Relaxed structures: WO3

In WO3, one W atom in 8 was replaced by Ti, Hf or Bi. All runs used one cell of 32 atoms, in which the atoms and the lattice relaxed.

WO3 (P4/ncc), relaxed in PBEsol (VASP):
{"group": "P4/ncc", "origin": 2, "cell": {"a": 5.337, "c": 7.828}, "sites": [["O", "4c", 0.25, 0.25, 0.4941], ["O", "8f", 0.0028, 0.5028, 0.75], ["W", "4c", 0.25, 0.25, 0.2205]]}

WO3 (P4/ncc), relaxed in r2SCAN (VASP):
{"group": "P4/ncc", "origin": 2, "cell": {"a": 5.324, "c": 7.896}, "sites": [["O", "4c", 0.25, 0.25, 0.005], ["O", "8f", 0.0048, 0.5048, 0.25], ["W", "4c", 0.25, 0.25, 0.2825]]}

Ti substituting for W in WO3 (P4/ncc), 1 in 8, relaxed in PBEsol (VASP):
{"group": "I4mm", "cell": {"a": 7.58, "c": 15.525}, "sites": [["O", "2a", 0, 0, 0.0072], ["O", "2a", 0, 0, 0.2508], ["O", "2a", 0, 0, 0.5011], ["O", "2a", 0, 0, 0.7525], ["O", "4b", 0, 0.5, 0.246], ["O", "4b", 0, 0.5, 0.4974], ["O", "8d", 0, 0.2489, 0.3734], ["O", "8d", 0, 0.2499, 0.6244], ["O", "8d", 0, 0.2513, 0.1256], ["O", "8d", 0, 0.2544, 0.8772], ["Ti", "2a", 0, 0, 0.8908], ["W", "2a", 0, 0, 0.1338], ["W", "2a", 0, 0, 0.3863], ["W", "2a", 0, 0, 0.6393], ["W", "4b", 0, 0.5, 0.1126], ["W", "4b", 0, 0.5, 0.3618]]}

Ti substituting for W in WO3 (P4/ncc), 1 in 8, relaxed in r2SCAN (VASP):
{"group": "I4mm", "cell": {"a": 7.569, "c": 15.645}, "sites": [["O", "2a", 0, 0, 0.0076], ["O", "2a", 0, 0, 0.2502], ["O", "2a", 0, 0, 0.5006], ["O", "2a", 0, 0, 0.7526], ["O", "4b", 0, 0.5, 0.2461], ["O", "4b", 0, 0.5, 0.4977], ["O", "8d", 0, 0.2488, 0.3733], ["O", "8d", 0, 0.2498, 0.6246], ["O", "8d", 0, 0.2515, 0.1255], ["O", "8d", 0, 0.255, 0.8774], ["Ti", "2a", 0, 0, 0.8929], ["W", "2a", 0, 0, 0.1352], ["W", "2a", 0, 0, 0.3878], ["W", "2a", 0, 0, 0.6412], ["W", "4b", 0, 0.5, 0.1107], ["W", "4b", 0, 0.5, 0.3598]]}

Hf substituting for W in WO3 (P4/ncc), 1 in 8, spin-polarized, relaxed in PBEsol (VASP):
{"group": "I4", "cell": {"a": 7.642, "c": 15.601}, "sites": [["Hf", "2a", 0, 0, 0.8845], ["O", "2a", 0, 0, 0.0134], ["O", "2a", 0, 0, 0.2526], ["O", "2a", 0, 0, 0.4982], ["O", "2a", 0, 0, 0.7471], ["O", "4b", 0, 0.5, 0.2459], ["O", "4b", 0, 0.5, 0.4992], ["O", "8c", 0, 0.2523, 0.1291], ["O", "8c", 0, 0.2495, 0.622], ["O", "8c", 0.0008, 0.7511, 0.3723], ["O", "8c", 0.0009, 0.7375, 0.8813], ["W", "2a", 0, 0, 0.1323], ["W", "2a", 0, 0, 0.382], ["W", "2a", 0, 0, 0.6328], ["W", "4b", 0, 0.5, 0.1132], ["W", "4b", 0, 0.5, 0.361]]}

Bi substituting for W in WO3 (P4/ncc), 1 in 8, relaxed in PBEsol (VASP):
{"group": "I4", "cell": {"a": 7.58, "c": 15.581}, "sites": [["Bi", "2a", 0, 0, 0.8682], ["O", "2a", 0, 0, 0.0052], ["O", "2a", 0, 0, 0.2511], ["O", "2a", 0, 0, 0.4962], ["O", "2a", 0, 0, 0.736], ["O", "4b", 0, 0.5, 0.0024], ["O", "4b", 0, 0.5, 0.2509], ["O", "8c", 0.0125, 0.2525, 0.619], ["O", "8c", 0.0129, 0.2498, 0.1288], ["O", "8c", 0.0438, 0.2496, 0.3758], ["O", "8c", 0.0581, 0.263, 0.8722], ["W", "2a", 0, 0, 0.121], ["W", "2a", 0, 0, 0.3693], ["W", "2a", 0, 0, 0.6168], ["W", "4b", 0, 0.5, 0.1361], ["W", "4b", 0, 0.5, 0.3869]]}

Bi substituting for W in WO3 (P4/ncc), 1 in 8, relaxed in r2SCAN (VASP):
{"group": "I4", "cell": {"a": 7.52, "c": 15.667}, "sites": [["Bi", "2a", 0, 0, 0.8657], ["O", "2a", 0, 0, 0.0035], ["O", "2a", 0, 0, 0.2514], ["O", "2a", 0, 0, 0.4969], ["O", "2a", 0, 0, 0.7353], ["O", "4b", 0, 0.5, 0.0028], ["O", "4b", 0, 0.5, 0.251], ["O", "8c", 0.0356, 0.2529, 0.6194], ["O", "8c", 0.0362, 0.2493, 0.1284], ["O", "8c", 0.0494, 0.2496, 0.3766], ["O", "8c", 0.0622, 0.2626, 0.8722], ["W", "2a", 0, 0, 0.1177], ["W", "2a", 0, 0, 0.3668], ["W", "2a", 0, 0, 0.6154], ["W", "4b", 0, 0.5, 0.1379], ["W", "4b", 0, 0.5, 0.389]]}
